Relaxed structures: Hf2TaS4Te2

In Hf2TaS4Te2, one Te atom in 8 (next to 3 Ta) was replaced by Se or Sb. All runs used one cell of 36 atoms, in which the atoms and the lattice relaxed.

Hf2TaS4Te2 (P3m1), relaxed in r2SCAN+D3(BJ):
{"group": "P3m1", "cell": {"a": 3.64, "c": 18.714}, "sites": [["Hf", "1a", 0, 0, 0.3241], ["Hf", "1a", 0, 0, 0.6758], ["S", "1b", "1/3", "2/3", 0.2477], ["S", "1c", "2/3", "1/3", 0.0907], ["S", "1c", "2/3", "1/3", 0.401], ["S", "1c", "2/3", "1/3", 0.7493], ["Ta", "1a", 0, 0, 0.0193], ["Te", "1b", "1/3", "2/3", 0.5724], ["Te", "1b", "1/3", "2/3", 0.9197]]}

Hf2TaS4Te2 (P3m1), relaxed in HSE06+D3(BJ):
{"group": "P3m1", "cell": {"a": 3.577, "c": 17.999}, "sites": [["Hf", "1a", 0, 0, 0.3237], ["Hf", "1a", 0, 0, 0.6754], ["S", "1b", "1/3", "2/3", 0.756], ["S", "1c", "2/3", "1/3", 0.2454], ["S", "1c", "2/3", "1/3", 0.5942], ["S", "1c", "2/3", "1/3", 0.9063], ["Ta", "1a", 0, 0, 0.9818], ["Te", "1b", "1/3", "2/3", 0.0855], ["Te", "1b", "1/3", "2/3", 0.4317]]}

Se substituting for Te (next to 3 Ta) in Hf2TaS4Te2 (P3m1), 1 in 8, relaxed in r2SCAN+D3(BJ):
{"group": "P3m1", "cell": {"a": 7.265, "c": 18.658}, "sites": [["Hf", "1b", "1/3", "2/3", 0.3228], ["Hf", "1b", "1/3", "2/3", 0.6764], ["Hf", "3d", 0.3331, 0.1666, 0.3231], ["Hf", "3d", 0.3334, 0.1667, 0.6763], ["S", "1a", 0, 0, 0.7531], ["S", "1c", "2/3", "1/3", 0.2495], ["S", "1c", "2/3", "1/3", 0.599], ["S", "1c", "2/3", "1/3", 0.914], ["S", "3d", 0.1665, 0.3329, 0.2491], ["S", "3d", 0.1667, 0.3334, 0.599], ["S", "3d", 0.168, 0.3359, 0.9094], ["S", "3d", 0.5001, 0.0002, 0.7531], ["Se", "1a", 0, 0, 0.0703], ["Ta", "1b", "1/3", "2/3", 0.9837], ["Ta", "3d", 0.3222, 0.1611, 0.9823], ["Te", "1a", 0, 0, 0.4272], ["Te", "3d", 0.0002, 0.5001, 0.4271], ["Te", "3d", 0.5012, 0.0024, 0.0819]]}

Se substituting for Te (next to 3 Ta) in Hf2TaS4Te2 (P3m1), 1 in 8, relaxed in rVV10:
{"group": "P3m1", "cell": {"a": 7.336, "c": 18.68}, "sites": [["Hf", "1b", "1/3", "2/3", 0.3224], ["Hf", "1b", "1/3", "2/3", 0.6766], ["Hf", "3d", 0.3331, 0.1665, 0.3227], ["Hf", "3d", 0.3334, 0.1667, 0.6765], ["S", "1a", 0, 0, 0.7543], ["S", "1c", "2/3", "1/3", 0.2482], ["S", "1c", "2/3", "1/3", 0.598], ["S", "1c", "2/3", "1/3", 0.9133], ["S", "3d", 0.1664, 0.3329, 0.2477], ["S", "3d", 0.1667, 0.3334, 0.598], ["S", "3d", 0.1684, 0.3368, 0.9074], ["S", "3d", 0.5001, 0.0002, 0.7544], ["Se", "1a", 0, 0, 0.0726], ["Ta", "1b", "1/3", "2/3", 0.9831], ["Ta", "3d", 0.3187, 0.1594, 0.9815], ["Te", "1a", 0, 0, 0.4295], ["Te", "3d", 0.0002, 0.5001, 0.4293], ["Te", "3d", 0.5014, 0.0029, 0.0832]]}

Se substituting for Te (next to 3 Ta) in Hf2TaS4Te2 (P3m1), 1 in 8, relaxed in HSE06+D3(BJ):
{"group": "P3m1", "cell": {"a": 7.141, "c": 17.947}, "sites": [["Hf", "1b", "1/3", "2/3", 0.3222], ["Hf", "1b", "1/3", "2/3", 0.6759], ["Hf", "3d", 0.333, 0.1665, 0.3227], ["Hf", "3d", 0.3334, 0.1667, 0.6756], ["S", "1a", 0, 0, 0.7565], ["S", "1c", "2/3", "1/3", 0.2445], ["S", "1c", "2/3", "1/3", 0.594], ["S", "1c", "2/3", "1/3", 0.9107], ["S", "3d", 0.1663, 0.3327, 0.2439], ["S", "3d", 0.1668, 0.3335, 0.5941], ["S", "3d", 0.1679, 0.3358, 0.9065], ["S", "3d", 0.5002, 0.0003, 0.7566], ["Se", "1a", 0, 0, 0.0758], ["Ta", "1b", "1/3", "2/3", 0.9846], ["Ta", "3d", 0.323, 0.1615, 0.9837], ["Te", "1a", 0, 0, 0.4315], ["Te", "3d", 0.0003, 0.5002, 0.4313], ["Te", "3d", 0.5012, 0.0024, 0.087]]}

Sb substituting for Te (next to 3 Ta) in Hf2TaS4Te2 (P3m1), 1 in 8, relaxed in r2SCAN+D3(BJ):
{"group": "P3m1", "cell": {"a": 7.272, "c": 18.73}, "sites": [["Hf", "1b", "1/3", "2/3", 0.3239], ["Hf", "1b", "1/3", "2/3", 0.6759], ["Hf", "3d", 0.3333, 0.1667, 0.3242], ["Hf", "3d", 0.3334, 0.1667, 0.6759], ["S", "1a", 0, 0, 0.7524], ["S", "1c", "2/3", "1/3", 0.2507], ["S", "1c", "2/3", "1/3", 0.599], ["S", "1c", "2/3", "1/3", 0.9104], ["S", "3d", 0.1664, 0.3329, 0.2507], ["S", "3d", 0.1665, 0.3331, 0.9091], ["S", "3d", 0.1667, 0.3333, 0.599], ["S", "3d", 0.5, 0, 0.7524], ["Sb", "1a", 0, 0, 0.0838], ["Ta", "1b", "1/3", "2/3", 0.9804], ["Ta", "3d", 0.3306, 0.1653, 0.9798], ["Te", "1a", 0, 0, 0.4277], ["Te", "3d", 0.0002, 0.5001, 0.4277], ["Te", "3d", 0.0009, 0.5005, 0.0798]]}

Sb substituting for Te (next to 3 Ta) in Hf2TaS4Te2 (P3m1), 1 in 8, relaxed in rVV10:
{"group": "P3m1", "cell": {"a": 7.344, "c": 18.759}, "sites": [["Hf", "1b", "1/3", "2/3", 0.3236], ["Hf", "1b", "1/3", "2/3", 0.6761], ["Hf", "3d", 0.3333, 0.1667, 0.3239], ["Hf", "3d", 0.3334, 0.1667, 0.6761], ["S", "1a", 0, 0, 0.7536], ["S", "1c", "2/3", "1/3", 0.2494], ["S", "1c", "2/3", "1/3", 0.598], ["S", "1c", "2/3", "1/3", 0.9087], ["S", "3d", 0.1664, 0.3328, 0.2494], ["S", "3d", 0.1666, 0.3333, 0.9073], ["S", "3d", 0.1667, 0.3333, 0.598], ["S", "3d", 0.5, 0, 0.7535], ["Sb", "1a", 0, 0, 0.0855], ["Ta", "1b", "1/3", "2/3", 0.9797], ["Ta", "3d", 0.3303, 0.1651, 0.979], ["Te", "1a", 0, 0, 0.43], ["Te", "3d", 0.0002, 0.5001, 0.43], ["Te", "3d", 0.0007, 0.5004, 0.0812]]}

Sb substituting for Te (next to 3 Ta) in Hf2TaS4Te2 (P3m1), 1 in 8, relaxed in HSE06+D3(BJ):
{"group": "P3m1", "cell": {"a": 7.148, "c": 18.001}, "sites": [["Hf", "1b", "1/3", "2/3", 0.3229], ["Hf", "1b", "1/3", "2/3", 0.6752], ["Hf", "3d", "1/3", "1/6", 0.3236], ["Hf", "3d", 0.3334, 0.1667, 0.6752], ["S", "1a", 0, 0, 0.7559], ["S", "1c", "2/3", "1/3", 0.2454], ["S", "1c", "2/3", "1/3", 0.5939], ["S", "1c", "2/3", "1/3", 0.9075], ["S", "3d", 0.166, 0.3321, 0.2452], ["S", "3d", 0.1665, 0.3329, 0.9064], ["S", "3d", 0.1667, 0.3333, 0.594], ["S", "3d", 0.5, 0, 0.7558], ["Sb", "1a", 0, 0, 0.0895], ["Ta", "1b", "1/3", "2/3", 0.9818], ["Ta", "3d", 0.3316, 0.1658, 0.9814], ["Te", "1a", 0, 0, 0.4318], ["Te", "3d", 0.0005, 0.5002, 0.4316], ["Te", "3d", 0.0013, 0.5006, 0.0855]]}
